Crystal record: Cs3SF (Pm-3m)

Cs3SF was modelled from Rb3TeF (Pm-3m) by replacing Te by S, then replacing Rb by Cs.

Method
We optimised the atoms and lattice with plane-wave HSE06 in VASP, keeping the symmetry. We then ran G0W0@r2SCAN (VASP) on the result. For comparison we relaxed it with r2SCAN (VASP).

Computing times, on virtual CPUs of a shared Intel Xeon server
Method | k-points | One run
HSE06 (VASP) | 3×3×3 | 3.9 min on 1 CPU
r2SCAN (VASP) | 5×5×5 | 1.9 min on 1 CPU
MS2 (VASP) | 5×5×5 | 2.5 min on 1 CPU
TM (VASP) | 5×5×5 | 2.5 min on 1 CPU
DSH (VASP) | 3×3×3 | 78 s on 2 CPUs
G0W0@r2SCAN (VASP) | 4×4×4 | 82 min on 16 CPUs
evGW@r2SCAN (VASP) | 3×3×3 | 32 min on 12 CPUs
G0W0+BSE (VASP) | 6×6×6 | 27 min on 16 CPUs
One run is the wall time to compute the 5-atom cell from scratch, at fixed geometry with those k-points, plus any analysis of its bands, orbitals and charges, which differs between methods. One run of DSH (VASP) leaves out the run for its permittivity. Semilocal runs correct the energies, forces and stresses of HSE06 (VASP) for a coarse k-mesh, and a single run's time leaves them out. The time of a method with +BSE in its name includes its semilocal bands and screening, but not the run whose gap it borrows.

A machine-learned potential finds that this structure, once disturbed, distorts and gains at least 83 meV per atom. The G0W0@r2SCAN gap is rough, as its basis and k-mesh aren't fully converged. The formation energy's elemental references include the S8 molecule. Optical values are for the mean permittivity over polarisations, from direct transitions, broadened by 0.1 eV or more, and lack excitons, local fields and phonons. They have a k-mesh of their own (14×14×14), which can leave them a few per cent off. For G0W0@r2SCAN they come from the transitions of r2SCAN, all moved by the difference between the direct gaps, which can jump by a few tenths of an eV where that gap changes its k-point or its bands. For HSE06 they come from its own bands, often on a coarser mesh. The onset of absorption is not the band gap. In tests on known crystals, it was typically 23% too low in PBEsol and 8% too low in r2SCAN, but 9% too high with the hybrid HSE06. The HSE06 k-mesh is coarse, which can put its gap about 0.05 eV off. A review of the runs doubts the onset of strong absorption (10 per μm) and refractive index at 589 nm from DSH (VASP), G0W0@r2SCAN (VASP) and evGW@r2SCAN (VASP), as the result may have an error that comes from the set-up or the analysis.

Structure
The crystal is cubic (Pm-3m). Its primitive cell in fractional coordinates:
a, b, c = 5.678, 5.678, 5.678 Å; α, β, γ = 90°, 90°, 90°
F 0.5 0.5 0.5
Cs 0 0.5 0.5
Cs 0.5 0 0.5
Cs 0.5 0.5 0
S 0 0 0

Stability
At 0 K, PBEsol in the program VASP finds it unstable, with imaginary vibration at the zone centre (down to 35i cm⁻¹), though local-orbital LDA in the program SIESTA finds no imaginary vibration at the zone centre.

Properties
Property | Method and value
Band gap (eV) | HSE06 gives 2.93, G0W0@r2SCAN gives 3.80, r2SCAN gives 2.64
Formation energy (eV/atom) | HSE06 gives −1.636, r2SCAN gives −1.816
Volume per atom (Å³) | HSE06 gives 36.60, r2SCAN gives 36.11
Onset of strong absorption (10 per μm), in eV | HSE06 gives 3.71, G0W0@r2SCAN gives 4.30, r2SCAN gives 3.28

In HSE06 the gap is direct; the valence edge is mainly S p; the conduction edge is mainly Cs s and S s. evGW@r2SCAN tends to overestimate gaps. The self-consistent evGW@r2SCAN in the program VASP gives a band gap of 4.51 eV. Local-orbital LDA in the program SIESTA disagrees on the volume per atom, giving 31.49 Å³. Excitons were added by the Bethe-Salpeter equation (G0W0+BSE, in VASP), on r2SCAN bands moved rigidly to the gap of G0W0@r2SCAN. The equation's k-mesh and limited bands can put its refractive index 5% off, or 10% near the absorption edge. Too narrow a borrowed gap puts the excitons too low by as much, and an index too high. In G0W0+BSE, the mean refractive index at 589 nm is 2.01.